K2MnNiF6 (R3m)

The starting structure is that of Cs2MnNiF6 (R3m), with Cs replaced by K.

VASP relaxed the atoms and the lattice in PBE+U, with PBE PAW potentials (F, K_sv, Mn_pv, Ni_pv), a 520 eV cutoff, Gaussian smearing of 0.05 eV, U = 3.9 eV on Mn d, U = 6.2 eV on Ni d and 4×4×4 k-points along the computed cell's own vectors. r2SCAN was run once at that geometry, with no U, from the same starting spins. The spins are collinear and spin–orbit coupling is left out, so no moment has an orbital part. An atom's moment is the part within a sphere round it, so the atoms' moments needn't add up to the cell's. In a test, such moments on V to Ni lay typically 0.2 to 0.4 μB from measured ordered moments. In a test, a search of spin orders like the one below ended with antiparallel spins for three in four known antiferromagnets, and with parallel ones for seven in eight ferromagnets.

Computing times, on virtual CPUs of a shared Intel Xeon server
Method | k-points | Work | Runs | Total CPU time
PBE+U (VASP) | 4×4×4 | 1 cell of 20 atoms, relaxed | 7 | 4 h
r2SCAN (VASP) | 4×4×4 | 1 cell of 20 atoms, fixed geometry | 1 | 2.8 h
A total includes any relaxation, mostly from another method's geometry, and further runs for band edges, spin states, other properties or references, whose cells and meshes can differ.

A machine-learned potential finds that the relaxed structure, once disturbed, distorts and gains about 5 meV per atom or more. The PBE+U formation energy is against the pure elements, each relaxed by the same method but with no U on Mn or Ni. It includes the fitted corrections of Wang et al. (2021) that the Materials Project uses: −0.462 eV for each F, −1.668 eV for each Mn and −2.541 eV for each Ni. In a test on known compounds, such values lay typically 0.05 eV per atom from measured enthalpies, and over 0.18 in one case of ten. It doesn't show whether the crystal is stable against other compounds.

Property | Method and value
Net spin moment of the 20-atom cell | PBE+U gives 4.00 μB, r2SCAN gives 4.00 μB
Formation energy | PBE+U gives −2.827 eV/atom
Volume | PBE+U gives 15.41 Å³ per atom

In PBE+U the state given has antiparallel spins that don't cancel, and a gap at the computed k-points. Its spins started with sizes of 5 μB on Mn and 3 μB on Ni. The crystal was first relaxed from a start with parallel spins, and two other patterns of signs were then tried at that geometry. The lower lay 17 meV per atom of Mn or Ni below the first state, so it was relaxed in its turn and is the one given. The first had parallel spins, with a net moment of 14.00 μB for this cell. An order that wasn't tried may lie lower. The relaxation kept the symmetry of the atoms and their starting spins. Any distortions of under 0.02 Å were then averaged out.

The crystal is trigonal, R3m (No. 160, hexagonal axes), with a = 5.963 Å, c = 30.035 Å. These and the sites are of the conventional cell, and the computed one has 20 atoms.

Element | Site | Position | Spin moment in PBE+U (μB) | Spin moment in r2SCAN (μB)
F | 9b | 0.0243, 0.5122, 0.1263 | 0.05 | 0.07
F | 9b | 0.1817, 0.3635, 0.2108 | 0.05 | 0.07
F | 9b | 0.0071, 0.5035, 0.2917 | 0.00 | 0.01
F | 9b | 0.1633, 0.3265, 0.0403 | 0.01 | 0.01
K | 3a | 0, 0, 0.1320 | 0.00 | 0.00
K | 3a | 0, 0, 0.8677 | 0.00 | 0.00
K | 3a | 0, 0, 0.2801 | 0.00 | 0.00
K | 3a | 0, 0, 0.7146 | 0.00 | 0.00
Mn | 3a | 0, 0, 0.9978 | −4.65 | −4.57
Mn | 3a | 0, 0, 0.4094 | 4.65 | 4.58
Ni | 3a | 0, 0, 0.5011 | 1.82 | 1.74
Ni | 3a | 0, 0, 0.5898 | 1.82 | 1.72